Computed properties of LuCo2GeSi (I4mm)

This crystal was built from LaCo2GeSi (I4mm; itself made from LaCo2Ge2 by substitution) by replacing La by Lu.

The geometry is from PBE (VASP, 500 eV cutoff) under symmetry constraints. Single-point runs followed with SCAN (VASP). Values from the machine-learned potential MACE-MPA-0 follow a separate relaxation.

Computing times, on virtual CPUs of a shared server
Method | k-points | One run
PBE (VASP) | 9×9×9 | 63 s on 2 CPUs
SCAN (VASP) | 9×9×9 | 9.3 min on 1 CPU
MACE-MPA-0 | n/a | under 1 s on 1 CPU
One run is the wall time to compute the 5-atom cell from scratch, at fixed geometry with those k-points, plus any analysis of its bands, orbitals and charges, which differs between methods.

The density of states is a broadened average over interpolated bands, and can be 20% or more from the value at the Fermi level itself. The properties listed below are for a state with no moment on Co.

The crystal is tetragonal (I4mm). Its primitive cell in POSCAR format:
LuCo2GeSi
1.0
-2.7406 0 2.7406
2.7406 0 2.7406
0 4.9269 -2.7406
Si Co Ge Lu
1 2 1 1
Direct
0.6296 0.6296 0.2592
0.7445 0.2445 0.489
0.2445 0.7445 0.489
0.3777 0.3777 0.7553
0.0037 0.0037 0.0074

At 0 K, PBE in the program GPAW finds no imaginary vibration at the zone centre.

Property | Method and value
Formation energy (eV/atom) | PBE gives −0.701, MACE-MPA-0 gives −0.694
Volume per atom (Å³) | PBE gives 14.80, MACE-MPA-0 gives 14.86
Bulk modulus (GPa) | MACE-MPA-0 gives 141
Density of states at E_F (states/eV per atom) | PBE gives 0.57, SCAN gives 0.41
Shear modulus (GPa) | MACE-MPA-0 gives 67
Highest phonon at Γ (cm⁻¹) | MACE-MPA-0 gives 357

It has no band gap in PBE, and the states at the Fermi level are mainly Co d.